Relaxed structures: ZnSe

The amount of Ta in ZnSe was varied, by putting it in place of one Zn atom in cells of 48, 32 and 16 atoms. In each cell the atoms and the lattice relaxed.

ZnSe (P63mc), relaxed in vdW-DF2 (VASP):
{"group": "P6_3mc", "cell": {"a": 4.159, "c": 6.852}, "sites": [["Se", "2b", "1/3", "2/3", 0.3793], ["Zn", "2b", "1/3", "2/3", 0.0057]]}

Ta substituting for Zn in ZnSe (P63mc), 4.17% Ta, spin-polarized, relaxed in r2SCAN (our DFT code) (doubtful: the cells may differ in a second way, such as a distortion that only some of them made, so their differences needn't come from the stated change):
{"group": "R3", "cell": {"a": 13.921, "c": 19.752}, "sites": [["Se", "3a", 0, 0, 0.2933], ["Se", "3a", 0, 0, 0.6291], ["Se", "3a", 0, 0, 0.9582], ["Se", "9b", 0, 0.1756, 0.7923], ["Se", "9b", 0, 0.6665, 0.46], ["Se", "9b", 0.0013, 0.5009, 0.9599], ["Se", "9b", 0.0014, 0.1663, 0.1263], ["Se", "9b", 0.1663, 0.0017, 0.4605], ["Se", "9b", 0.1664, 0.8323, 0.6266], ["Se", "9b", 0.1669, 0.833, 0.9603], ["Ta", "3a", 0, 0, 0.8284], ["Zn", "3a", 0, 0, 0.1688], ["Zn", "3a", 0, 0, 0.5034], ["Zn", "9b", 0.0003, 0.6667, 0.0021], ["Zn", "9b", 0.0004, 0.1672, 0.0018], ["Zn", "9b", 0.0005, 0.5007, 0.8352], ["Zn", "9b", 0.0046, 0.5036, 0.1691], ["Zn", "9b", 0.1642, 0.4974, 0.3336], ["Zn", "9b", 0.1661, 0.0003, 0.3357], ["Zn", "9b", 0.168, 0.8299, 0.8361]]}

Ta substituting for Zn in ZnSe (P63mc), 4.17% Ta, spin-polarized, relaxed in PBEsol (our DFT code) (doubtful: the cells may differ in a second way, such as a distortion that only some of them made, so their differences needn't come from the stated change):
{"group": "R3", "cell": {"a": 13.838, "c": 19.636}, "sites": [["Se", "3a", 0, 0, 0.2934], ["Se", "3a", 0, 0, 0.6294], ["Se", "3a", 0, 0, 0.9565], ["Se", "9b", 0, 0.6665, 0.46], ["Se", "9b", 0.0013, 0.1662, 0.1261], ["Se", "9b", 0.0014, 0.5009, 0.96], ["Se", "9b", 0.1584, 0.4917, 0.4593], ["Se", "9b", 0.1663, 0.8321, 0.6268], ["Se", "9b", 0.1664, 0.0018, 0.4606], ["Se", "9b", 0.1669, 0.833, 0.9603], ["Ta", "3a", 0, 0, 0.8275], ["Zn", "3a", 0, 0, 0.1688], ["Zn", "3a", 0, 0, 0.5037], ["Zn", "9b", 0, 0.6671, 0.3354], ["Zn", "9b", 0.0005, 0.1669, 0.0015], ["Zn", "9b", 0.0007, 0.5008, 0.8353], ["Zn", "9b", 0.0048, 0.5039, 0.1693], ["Zn", "9b", 0.1642, 0.4974, 0.3337], ["Zn", "9b", 0.1661, 0.0003, 0.3358], ["Zn", "9b", 0.1679, 0.8297, 0.8362]]}

Ta substituting for Zn in ZnSe (P63mc), 4.17% Ta, spin-polarized, relaxed in vdW-DF2 (VASP) (doubtful):
{"group": "R3", "cell": {"a": 14.499, "c": 20.7}, "sites": [["Se", "3a", 0, 0, 0.291], ["Se", "3a", 0, 0, 0.6264], ["Se", "3a", 0, 0, 0.9593], ["Se", "9b", 0.0001, 0.5007, 0.6267], ["Se", "9b", 0.0006, 0.1666, 0.4597], ["Se", "9b", 0.0008, 0.5006, 0.2933], ["Se", "9b", 0.001, 0.6676, 0.4598], ["Se", "9b", 0.1654, 0.4987, 0.793], ["Se", "9b", 0.1667, 0.0006, 0.7929], ["Se", "9b", 0.167, 0.8326, 0.2935], ["Ta", "3a", 0, 0, 0.1658], ["Zn", "3a", 0, 0, 0.5022], ["Zn", "3a", 0, 0, 0.8345], ["Zn", "9b", 0.0001, 0.6672, 0.6691], ["Zn", "9b", 0.0004, 0.166, 0.6687], ["Zn", "9b", 0.0005, 0.1703, 0.336], ["Zn", "9b", 0.0054, 0.5049, 0.5029], ["Zn", "9b", 0.1661, 0.3334, 0.5024], ["Zn", "9b", 0.1663, 0.499, 0.6657], ["Zn", "9b", 0.167, 0.8284, 0.1698]]}

Ta substituting for Zn in ZnSe (P63mc), 4.17% Ta, spin-polarized, relaxed in r2SCAN+rVV10 (our DFT code) (doubtful: the cells may differ in a second way, such as a distortion that only some of them made, so their differences needn't come from the stated change):
{"group": "R3", "cell": {"a": 13.853, "c": 19.671}, "sites": [["Se", "3a", 0, 0, 0.2933], ["Se", "3a", 0, 0, 0.6295], ["Se", "3a", 0, 0, 0.9579], ["Se", "9b", 0, 0.6665, 0.4599], ["Se", "9b", 0, 0.1762, 0.7922], ["Se", "9b", 0.0014, 0.1662, 0.1262], ["Se", "9b", 0.0014, 0.501, 0.9598], ["Se", "9b", 0.1662, 0.0018, 0.4606], ["Se", "9b", 0.1663, 0.8322, 0.6265], ["Se", "9b", 0.1669, 0.3339, 0.9603], ["Ta", "3a", 0, 0, 0.8279], ["Zn", "3a", 0, 0, 0.1689], ["Zn", "3a", 0, 0, 0.5038], ["Zn", "9b", 0.0004, 0.6667, 0.0021], ["Zn", "9b", 0.0004, 0.1671, 0.0017], ["Zn", "9b", 0.0006, 0.5007, 0.8352], ["Zn", "9b", 0.0047, 0.5037, 0.1691], ["Zn", "9b", 0.164, 0.4972, 0.3336], ["Zn", "9b", 0.166, 0.0003, 0.3359], ["Zn", "9b", 0.168, 0.8298, 0.8362]]}

Ta substituting for Zn in ZnSe (P63mc), 6.25% Ta, spin-polarized, relaxed in r2SCAN (our DFT code):
32
Lattice="-6.0409 3.4877 -6.568 -6.0586 3.4979 6.5896 4.0197 6.9419 -6.5788" pbc="T T T"
Zn -2.054 8.123 -9.821
Se -2.067 8.114 -7.36
Se -6.115 8.135 -7.325
Se -4.035 11.559 -7.34
Ta -5.767 5.645 -6.686
Zn -0.07 9.292 -6.55
Zn -1.914 5.843 -6.485
Zn -4.076 9.255 -6.514
Zn -6.051 12.649 -6.474
Se -6.096 5.835 -4.105
Se 1.985 5.805 -4.064
Se -8.072 9.318 -4.082
Se -4.068 9.292 -4.053
Se -0.04 9.259 -4.093
Se -4.051 2.34 -4.044
Se -2.047 5.812 -4.044
Zn -8.084 4.67 -3.228
Zn -4.096 4.68 -3.245
Zn -0.026 4.666 -3.222
Zn -6.081 8.139 -3.228
Zn -2.054 8.143 -3.242
Zn -4.087 11.603 -3.212
Se -9.77 7.956 -0.889
Se -2.056 1.214 -0.757
Se -4.079 4.671 -0.778
Se -6.02 8.141 -0.761
Se -2.053 8.159 -0.781
Zn -2.075 5.84 0.028
Zn -6.078 5.825 0.075
Zn -4.046 9.328 0.065
Se -6.082 5.827 2.55
Zn -4.035 4.646 3.225

Ta substituting for Zn in ZnSe (P63mc), 6.25% Ta, spin-polarized, relaxed in PBEsol (our DFT code):
32
Lattice="-6 3.4641 -6.5388 -6.0058 3.4675 6.5459 3.9931 6.9095 -6.5423" pbc="T T T"
Se -0.033 9.232 -10.562
Zn -2.042 8.076 -9.773
Se -6.058 8.054 -7.285
Se -2.042 8.073 -7.327
Se -4.006 11.493 -7.309
Ta -5.715 5.603 -6.66
Zn -4.039 9.201 -6.483
Zn -0.059 9.246 -6.521
Zn -1.907 5.822 -6.444
Zn -6.013 12.573 -6.441
Se -6.051 5.797 -4.121
Se -0.033 9.212 -4.077
Se -8.012 9.254 -4.073
Se -2.029 5.781 -4.019
Se 1.972 5.778 -4.04
Se -4.036 9.236 -4.036
Zn -8.025 4.639 -3.219
Zn -0.022 4.638 -3.203
Zn -4.065 4.651 -3.242
Zn -6.035 8.086 -3.219
Zn -2.033 8.099 -3.23
Zn -4.045 11.532 -3.2
Se -9.686 7.896 -0.899
Se -4.047 4.64 -0.788
Se -5.974 8.091 -0.767
Se -2.03 8.1 -0.785
Se -2.009 1.211 -0.747
Zn -2.054 5.796 0.021
Zn -6.034 5.787 0.064
Zn -4.006 9.266 0.06
Se -6.039 5.79 2.523
Zn -4.012 4.62 3.2

Ta substituting for Zn in ZnSe (P63mc), 6.25% Ta, spin-polarized, relaxed in vdW-DF2 (VASP) (doubtful):
32
Lattice="-6.2957 3.6348 -6.9253 -6.2969 3.6355 6.9269 4.1987 7.2711 -6.9261" pbc="T T T"
Se -0.003 9.69 -11.211
Zn -2.098 8.485 -10.336
Zn -4.233 12.098 -10.339
Se -6.298 8.494 -7.762
Se -2.091 8.48 -7.762
Se 2.088 8.479 -7.763
Ta -6.295 6.058 -6.947
Zn -2.04 6.087 -6.85
Zn -4.139 9.726 -6.859
Zn -6.29 13.265 -6.85
Se -6.295 6.059 -4.35
Se -2.096 6.065 -4.285
Se 2.106 6.055 -4.291
Se -8.397 9.704 -4.289
Se -4.19 9.691 -4.29
Se -0.009 9.692 -4.29
Zn 0.003 4.85 -3.477
Zn -4.197 12.114 -3.477
Zn -4.161 4.826 -3.407
Zn -6.297 8.525 -3.413
Zn -2.1 8.482 -3.41
Se -8.391 4.851 -0.842
Se -4.211 4.855 -0.838
Se -10.481 8.475 -0.833
Se -6.297 8.477 -0.842
Se -2.093 8.478 -0.836
Zn -6.303 6.063 0.037
Zn -4.254 2.459 0.069
Zn -2.158 6.09 0.069
Zn -4.196 9.629 0.067
Se -6.296 6.059 2.619
Zn -4.192 4.844 3.452

Ta substituting for Zn in ZnSe (P63mc), 6.25% Ta, spin-polarized, relaxed in r2SCAN+rVV10 (our DFT code):
32
Lattice="-6.0108 3.4703 -6.5403 -6.0273 3.4799 6.5605 3.9995 6.9082 -6.5504" pbc="T T T"
Zn -2.047 8.084 -9.778
Se -6.086 8.089 -7.291
Se -2.056 8.074 -7.33
Se -4.013 11.497 -7.309
Ta -5.714 5.603 -6.668
Zn -1.9 5.817 -6.452
Zn -4.057 9.204 -6.485
Zn -0.069 9.248 -6.523
Zn -6.02 12.581 -6.442
Se -6.071 5.809 -4.095
Se -0.042 9.214 -4.078
Se -8.033 9.274 -4.068
Se -4.034 2.331 -4.025
Se -2.04 5.784 -4.025
Se 1.972 5.778 -4.046
Se -4.051 9.248 -4.036
Zn -8.045 4.65 -3.213
Zn -0.028 4.646 -3.204
Zn -4.082 4.661 -3.232
Zn -6.054 8.099 -3.213
Zn -2.046 8.105 -3.228
Zn -4.069 11.546 -3.194
Se -9.694 7.901 -0.898
Se -2.042 1.212 -0.751
Se -4.06 4.649 -0.776
Se -5.984 8.101 -0.759
Se -2.042 8.118 -0.779
Zn -2.065 5.81 0.027
Zn -6.05 5.797 0.076
Zn -4.021 9.285 0.066
Se -6.057 5.801 2.539
Zn -4.02 4.626 3.204

Ta substituting for Zn in ZnSe (P63mc), 6.25% Ta, spin-polarized, relaxed in HSE06 (our DFT code):
32
Lattice="-6.0691 3.504 -6.5861 -6.0916 3.517 6.6135 4.0434 6.9774 -6.5998" pbc="T T T"
Zn -2.066 8.168 -9.851
Se -2.072 8.163 -7.377
Se -4.056 11.612 -7.358
Se -6.146 8.15 -7.329
Ta -5.724 5.633 -6.723
Zn -0.053 9.341 -6.575
Zn -1.915 5.884 -6.498
Zn -4.106 9.294 -6.535
Zn -6.085 12.703 -6.485
Se 1.989 5.839 -4.072
Se -6.137 5.871 -4.128
Se -4.094 9.345 -4.058
Se -0.046 9.31 -4.104
Se -8.117 9.371 -4.09
Se -4.074 2.354 -4.048
Se -2.059 5.843 -4.048
Zn -4.136 4.716 -3.262
Zn -2.07 8.188 -3.251
Zn -8.123 4.702 -3.24
Zn -0.027 4.69 -3.212
Zn -6.117 8.175 -3.24
Zn -4.108 11.665 -3.198
Se -9.768 7.968 -0.909
Se -4.106 4.698 -0.778
Se -6.048 8.189 -0.758
Se -2.068 8.195 -0.777
Se -2.046 1.235 -0.743
Zn -2.079 5.858 0.025
Zn -6.116 5.859 0.073
Zn -4.065 9.391 0.065
Se -6.125 5.864 2.56
Zn -4.07 4.678 3.221

Ta substituting for Zn in ZnSe (P63mc), 12.5% Ta, spin-polarized, relaxed in r2SCAN (our DFT code):
16
Lattice="-4.0263 0.029 -6.594 4.0263 0.029 -6.594 -4.0263 -7.0157 0.031" pbc="T T T"
Se -4.026 -4.724 -10.666
Se -2.043 -1.173 -10.668
Zn 0 -2.334 -9.973
Zn -2.021 -5.864 -9.782
Se 0 -1.937 -7.53
Se -4.026 -2.398 -7.359
Se -6.099 -5.832 -7.306
Se -1.954 -5.832 -7.306
Ta 0 -4.272 -6.655
Zn -4.026 -4.745 -6.509
Zn -2.105 -1.134 -6.514
Zn 2.105 -1.134 -6.514
Se -1.984 -1.202 -4.074
Se -4.026 -4.726 -4.034
Zn -2.005 -5.893 -3.188
Zn 0 -2.435 -3.245

Ta substituting for Zn in ZnSe (P63mc), 12.5% Ta, spin-polarized, relaxed in PBEsol (our DFT code) (doubtful: this method may have relaxed the cell to another structure than the given one):
16
Lattice="-4.0274 -0.0005 -6.5463 4.0274 -0.0005 -6.5463 -4.0274 -6.9805 -0.0005" pbc="T T T"
Se -4.027 -4.641 -10.672
Se -2.026 -1.167 -10.586
Zn -2.045 -5.824 -9.806
Zn 0 -2.296 -9.805
Se -5.955 -5.858 -7.335
Se -2.099 -5.858 -7.335
Se -4.027 -2.331 -7.317
Se 0 -2.252 -7.343
Ta 0 -4.666 -6.67
Zn -2.038 -1.185 -6.477
Zn 2.038 -1.185 -6.477
Zn -4.027 -4.614 -6.433
Se -4.027 -4.649 -3.983
Se -2.002 -1.166 -4.04
Zn -1.982 -5.823 -3.26
Zn 0 -2.337 -3.228

Ta substituting for Zn in ZnSe (P63mc), 12.5% Ta, spin-polarized, relaxed in r2SCAN+rVV10 (our DFT code):
16
Lattice="-4.0061 0.0258 -6.5627 4.0061 0.0258 -6.5627 -4.0061 -6.9714 0.0276" pbc="T T T"
Se -4.006 -4.714 -10.623
Se -2.035 -1.18 -10.616
Zn 0 -2.34 -9.933
Zn -2.012 -5.84 -9.731
Se 0 -1.874 -7.512
Se -6.083 -5.789 -7.268
Se -1.929 -5.789 -7.268
Se -4.006 -2.398 -7.327
Ta 0 -4.198 -6.63
Zn -4.006 -4.733 -6.481
Zn -2.106 -1.128 -6.479
Zn 2.106 -1.128 -6.479
Se -1.971 -1.206 -4.054
Se -4.006 -4.713 -4.018
Zn -1.994 -5.866 -3.168
Zn 0 -2.438 -3.232

Ta substituting for Zn in ZnSe (P63mc), 12.5% Ta, spin-polarized, relaxed in HSE06 (our DFT code):
16
Lattice="-4.0389 0.0342 -6.6036 4.0389 0.0342 -6.6036 -4.0389 -7.0475 0.0364" pbc="T T T"
Se -4.039 -4.758 -10.689
Se -2.049 -1.182 -10.677
Zn 0 -2.36 -9.996
Zn -2.032 -5.889 -9.778
Se 0 -1.876 -7.557
Se -4.039 -2.423 -7.366
Se -6.147 -5.847 -7.297
Se -1.93 -5.847 -7.297
Ta 0 -4.202 -6.674
Zn -4.039 -4.793 -6.526
Zn -2.131 -1.124 -6.521
Zn 2.131 -1.124 -6.521
Se -1.989 -1.217 -4.074
Se -4.039 -4.763 -4.037
Zn 0 -2.472 -3.259
Zn -2.007 -5.923 -3.174
